Relaxed structures: NbMoCo

Hydrostatic pressure was applied to NbMoCo. The atoms and the lattice relaxed at each pressure.

NbMoCo (Cm), relaxed in r2SCAN:
{"group": "Cm", "cell": {"a": 8.075, "b": 7.516, "c": 6.15, "beta": 109.44}, "sites": [["Co", "2a", 0.0103, 0.5, 0.0034], ["Co", "2a", 0.3172, 0.5, 0.3118], ["Co", "4b", 0.2522, 0.254, 0.0219], ["Mo", "2a", 0.3234, 0, 0.2852], ["Mo", "2a", 0.4931, 0.5, 0.039], ["Mo", "4b", 0.0814, 0.2676, 0.2979], ["Nb", "2a", 0.1567, 0.5, 0.6732], ["Nb", "2a", 0.1826, 0, 0.6766], ["Nb", "4b", 0.4248, 0.2664, 0.6856]]}

NbMoCo (Cm), relaxed in r2SCAN+rVV10:
{"group": "Cm", "cell": {"a": 8.05, "b": 7.49, "c": 6.138, "beta": 109.41}, "sites": [["Co", "2a", 0.0103, 0.5, 0.0039], ["Co", "2a", 0.3178, 0.5, 0.3119], ["Co", "4b", 0.2521, 0.2541, 0.0214], ["Mo", "2a", 0.3236, 0, 0.2859], ["Mo", "2a", 0.4929, 0.5, 0.038], ["Mo", "4b", 0.0813, 0.2672, 0.2982], ["Nb", "2a", 0.1569, 0.5, 0.6732], ["Nb", "2a", 0.1823, 0, 0.6771], ["Nb", "4b", 0.4247, 0.2658, 0.6855]]}

NbMoCo (Cm), relaxed in HSE06:
{"group": "Cm", "cell": {"a": 8.105, "b": 7.455, "c": 6.108, "beta": 109.59}, "sites": [["Co", "2a", 0.01, 0.5, 0.9955], ["Co", "2a", 0.3122, 0.5, 0.3129], ["Co", "4b", 0.2529, 0.2535, 0.0214], ["Mo", "2a", 0.3193, 0, 0.2796], ["Mo", "2a", 0.4931, 0.5, 0.046], ["Mo", "4b", 0.0829, 0.2718, 0.2997], ["Nb", "2a", 0.1558, 0.5, 0.6745], ["Nb", "2a", 0.185, 0, 0.6761], ["Nb", "4b", 0.4265, 0.2702, 0.6866]]}

NbMoCo (Cm), at 2.5 GPa, relaxed in r2SCAN:
{"group": "Cm", "cell": {"a": 8.048, "b": 7.469, "c": 6.138, "beta": 109.39}, "sites": [["Co", "2a", 0.0102, 0.5, 0.0039], ["Co", "2a", 0.3182, 0.5, 0.3122], ["Co", "4b", 0.252, 0.2541, 0.021], ["Mo", "2a", 0.3236, 0, 0.2862], ["Mo", "2a", 0.4927, 0.5, 0.0377], ["Mo", "4b", 0.0815, 0.2671, 0.2985], ["Nb", "2a", 0.157, 0.5, 0.6728], ["Nb", "2a", 0.1821, 0, 0.6774], ["Nb", "4b", 0.4246, 0.2656, 0.6854]]}

NbMoCo (Cm), at 2.5 GPa, relaxed in PBEsol:
{"group": "Cm", "cell": {"a": 7.861, "b": 7.527, "c": 6.107, "beta": 109.15}, "sites": [["Co", "2a", 0.0105, 0.5, 0.0103], ["Co", "2a", 0.3202, 0.5, 0.3127], ["Co", "4b", 0.2515, 0.2544, 0.0196], ["Mo", "2a", 0.3256, 0, 0.2912], ["Mo", "2a", 0.4922, 0.5, 0.0325], ["Mo", "4b", 0.0805, 0.2626, 0.2979], ["Nb", "2a", 0.1529, 0.5, 0.6703], ["Nb", "2a", 0.186, 0, 0.6791], ["Nb", "4b", 0.4243, 0.2672, 0.6845]]}

NbMoCo (Cm), at 2.5 GPa, relaxed in r2SCAN+rVV10:
{"group": "Cm", "cell": {"a": 8.016, "b": 7.453, "c": 6.124, "beta": 109.36}, "sites": [["Co", "2a", 0.0102, 0.5, 0.0046], ["Co", "2a", 0.3187, 0.5, 0.3122], ["Co", "4b", 0.252, 0.2542, 0.0205], ["Mo", "2a", 0.3239, 0, 0.2869], ["Mo", "2a", 0.4926, 0.5, 0.0367], ["Mo", "4b", 0.0814, 0.2666, 0.2987], ["Nb", "2a", 0.1569, 0.5, 0.6728], ["Nb", "2a", 0.182, 0, 0.6778], ["Nb", "4b", 0.4245, 0.2652, 0.6853]]}

NbMoCo (Cm), at 2.5 GPa, relaxed in HSE06:
{"group": "Cm", "cell": {"a": 8.072, "b": 7.41, "c": 6.102, "beta": 109.54}, "sites": [["Co", "2a", 0.0099, 0.5, 0.9968], ["Co", "2a", 0.3132, 0.5, 0.3129], ["Co", "4b", 0.2527, 0.2537, 0.0202], ["Mo", "2a", 0.3201, 0, 0.2813], ["Mo", "2a", 0.4929, 0.5, 0.0443], ["Mo", "4b", 0.0828, 0.2709, 0.2999], ["Nb", "2a", 0.156, 0.5, 0.6738], ["Nb", "2a", 0.1842, 0, 0.6769], ["Nb", "4b", 0.4262, 0.2691, 0.6869]]}

NbMoCo (Cm), at 5 GPa, relaxed in r2SCAN:
{"group": "Cm", "cell": {"a": 8.022, "b": 7.426, "c": 6.126, "beta": 109.34}, "sites": [["Co", "2a", 0.0102, 0.5, 0.0044], ["Co", "2a", 0.319, 0.5, 0.3125], ["Co", "4b", 0.2519, 0.2542, 0.0202], ["Mo", "2a", 0.3238, 0, 0.2871], ["Mo", "2a", 0.4924, 0.5, 0.0365], ["Mo", "4b", 0.0815, 0.2666, 0.2989], ["Nb", "2a", 0.1572, 0.5, 0.6725], ["Nb", "2a", 0.1817, 0, 0.6782], ["Nb", "4b", 0.4244, 0.2649, 0.6852]]}

NbMoCo (Cm), at 5 GPa, relaxed in PBEsol:
{"group": "Cm", "cell": {"a": 7.818, "b": 7.51, "c": 6.089, "beta": 109.1}, "sites": [["Co", "2a", 0.0106, 0.5, 0.0109], ["Co", "2a", 0.3206, 0.5, 0.3129], ["Co", "4b", 0.2514, 0.2545, 0.0191], ["Mo", "2a", 0.3259, 0, 0.292], ["Mo", "2a", 0.4921, 0.5, 0.0316], ["Mo", "4b", 0.0804, 0.262, 0.2981], ["Nb", "2a", 0.1527, 0.5, 0.6701], ["Nb", "2a", 0.1862, 0, 0.6795], ["Nb", "4b", 0.4242, 0.2671, 0.6843]]}

NbMoCo (Cm), at 5 GPa, relaxed in r2SCAN+rVV10:
{"group": "Cm", "cell": {"a": 7.99, "b": 7.413, "c": 6.111, "beta": 109.32}, "sites": [["Co", "2a", 0.0102, 0.5, 0.005], ["Co", "2a", 0.3195, 0.5, 0.3126], ["Co", "4b", 0.2518, 0.2543, 0.0199], ["Mo", "2a", 0.324, 0, 0.2877], ["Mo", "2a", 0.4923, 0.5, 0.0357], ["Mo", "4b", 0.0814, 0.2662, 0.2991], ["Nb", "2a", 0.1571, 0.5, 0.6725], ["Nb", "2a", 0.1817, 0, 0.6784], ["Nb", "4b", 0.4243, 0.2647, 0.6852]]}

NbMoCo (Cm), at 5 GPa, relaxed in HSE06:
{"group": "Cm", "cell": {"a": 8.041, "b": 7.373, "c": 6.091, "beta": 109.51}, "sites": [["Co", "2a", 0.0099, 0.5, 0.9973], ["Co", "2a", 0.3137, 0.5, 0.3128], ["Co", "4b", 0.2526, 0.2539, 0.0196], ["Mo", "2a", 0.3205, 0, 0.2825], ["Mo", "2a", 0.4927, 0.5, 0.0431], ["Mo", "4b", 0.0829, 0.2705, 0.3002], ["Nb", "2a", 0.1563, 0.5, 0.6735], ["Nb", "2a", 0.1837, 0, 0.6773], ["Nb", "4b", 0.4261, 0.2682, 0.6869]]}

NbMoCo (Cm), at 7.5 GPa, relaxed in r2SCAN:
{"group": "Cm", "cell": {"a": 8.006, "b": 7.377, "c": 6.114, "beta": 109.32}, "sites": [["Co", "2a", 0.0101, 0.5, 0.0043], ["Co", "2a", 0.3199, 0.5, 0.3129], ["Co", "4b", 0.2518, 0.2543, 0.0197], ["Mo", "2a", 0.3238, 0, 0.2877], ["Mo", "2a", 0.492, 0.5, 0.0354], ["Mo", "4b", 0.0815, 0.2665, 0.2995], ["Nb", "2a", 0.1577, 0.5, 0.6723], ["Nb", "2a", 0.1812, 0, 0.6789], ["Nb", "4b", 0.4243, 0.2641, 0.685]]}

NbMoCo (Cm), at 7.5 GPa, relaxed in PBEsol:
{"group": "Cm", "cell": {"a": 7.767, "b": 7.504, "c": 6.071, "beta": 109.05}, "sites": [["Co", "2a", 0.0108, 0.5, 0.0117], ["Co", "2a", 0.3209, 0.5, 0.3131], ["Co", "4b", 0.2512, 0.2547, 0.0186], ["Mo", "2a", 0.3262, 0, 0.2928], ["Mo", "2a", 0.4921, 0.5, 0.0306], ["Mo", "4b", 0.0803, 0.2613, 0.2983], ["Nb", "2a", 0.1522, 0.5, 0.6699], ["Nb", "2a", 0.1867, 0, 0.6799], ["Nb", "4b", 0.4241, 0.2671, 0.6841]]}

NbMoCo (Cm), at 7.5 GPa, relaxed in r2SCAN+rVV10:
{"group": "Cm", "cell": {"a": 7.995, "b": 7.339, "c": 6.106, "beta": 109.28}, "sites": [["Co", "2a", 0.0102, 0.5, 0.0045], ["Co", "2a", 0.3206, 0.5, 0.3132], ["Co", "4b", 0.2517, 0.2544, 0.0193], ["Mo", "2a", 0.3239, 0, 0.2883], ["Mo", "2a", 0.4918, 0.5, 0.0345], ["Mo", "4b", 0.0815, 0.2661, 0.2998], ["Nb", "2a", 0.1582, 0.5, 0.6722], ["Nb", "2a", 0.1806, 0, 0.6795], ["Nb", "4b", 0.4241, 0.2632, 0.6848]]}

NbMoCo (Cm), at 7.5 GPa, relaxed in HSE06:
{"group": "Cm", "cell": {"a": 8.007, "b": 7.349, "c": 6.072, "beta": 109.45}, "sites": [["Co", "2a", 0.01, 0.5, 0.9979], ["Co", "2a", 0.314, 0.5, 0.3128], ["Co", "4b", 0.2526, 0.254, 0.0192], ["Mo", "2a", 0.3203, 0, 0.2827], ["Mo", "2a", 0.4923, 0.5, 0.0422], ["Mo", "4b", 0.083, 0.2699, 0.3006], ["Nb", "2a", 0.1563, 0.5, 0.6731], ["Nb", "2a", 0.1839, 0, 0.6782], ["Nb", "4b", 0.4261, 0.268, 0.6867]]}
